Crystal record: Rh2PdAl (P4/mmm)

Rh2PdAl was derived from Rh2NiAl (P4/mmm) by replacing Ni by Cu, then replacing Cu by Pd.

Structure relaxed by r2SCAN in our DFT code. Also run on that structure: PBEsol+SOC (VASP). Relaxed separately: the hybrid HSE06 (our DFT code) and PBEsol (our DFT code).

Computing times, on virtual CPUs of a shared Intel Xeon server
Method | k-points | One run
r2SCAN (our DFT code) | 10×10×13 | 1.9 min on 1 CPU
PBEsol (our DFT code) | 10×10×13 | 61 s on 1 CPU
PBEsol+SOC (VASP) | 10×10×13 | not given
v2-sregTM (VASP) | 10×10×13 | not given
MS2 (VASP) | 10×10×13 | not given
HSE06 (our DFT code) | 8×8×11 | 84 s on 4 CPUs
HISS (our DFT code) | 8×8×11 | 80 s on 4 CPUs
RPA@r2SCAN (VASP) | n/a | not given
PBEsol+DMFT (w2dynamics) | 16×16×16 | not given
One run is the wall time to compute the 4-atom cell from scratch, at fixed geometry with those k-points, plus any analysis of its bands, orbitals and charges, which differs between methods. The RPA's time for a cell covers about twenty starts of its program, on the primitive cell and several k-meshes, which count as one run. DMFT's k-points and times are for primitive cells, which can have fewer atoms, and one run covers its bands and all the iterations of its loop.

The cell's proportions changed by 34% as it relaxed. The Fermi velocity is from interpolated bands, which at times puts it 10 to 20% too low. HSE06 tends to make a metal's bands too wide and its moments too large, so a GGA is often nearer to measurement. The density of states is a broadened average over interpolated bands, and can be 20% or more from the value at the Fermi level itself.

The crystal is tetragonal (P4/mmm). Its primitive cell in extended XYZ format, in Å:
4
Lattice="3.9066 0 0 0 3.9066 0 0 0 3.6487" pbc="T T T"
Al 1.953 1.953 0
Pd 0 0 0
Rh 0 1.953 1.824
Rh 1.953 0 1.824

Property | r2SCAN | HSE06 | PBEsol | PBEsol+SOC
Formation energy (eV/atom) | −0.477 | −0.598 | −0.463 | n/a
Volume per atom (Å³) | 13.92 | 13.78 | 13.74 | n/a
Bulk modulus (GPa) | n/a | 223 | 227 | n/a
Density of states at E_F (states/eV per atom) | 0.72 | 0.51 | 0.79 | 0.78
Shear modulus (GPa) | n/a | 82 | 86 | n/a
Debye temperature from elasticity (K) | n/a | 394 | 404 | n/a
Highest phonon at Γ (cm⁻¹) | 268 | n/a | 274 | n/a
Mean Fermi velocity (10⁵ m/s) | 4.6 | 5.8 | 4.3 | n/a

It has no band gap in r2SCAN, and the states at the Fermi level are mainly Rh d. It has none in HSE06 or HISS either. Dynamical mean-field theory (PBEsol+DMFT in w2dynamics; U = 5.1 eV and J = 0.7 eV on Pd d; U = 4.5 eV and J = 0.67 eV on Rh d) describes the paramagnet at 600 K. Such results depend on U and J. The paramagnet is a Fermi liquid. It has a mass enhancement of 1.2 and no large unscreened d moment.

At 0 K, r2SCAN finds no imaginary vibration at the zone centre, though the machine-learned potential MACE-MPA-0 finds a vibration that is very soft or unstable. The RPA's numerical error is about 5 meV per atom in a crystal with a clear gap and 15 in one without, or at times three times that, so it doesn't resolve smaller differences. In RPA@r2SCAN (VASP), at the r2SCAN geometry, this crystal's formation energy from the elements is −0.476 eV/atom.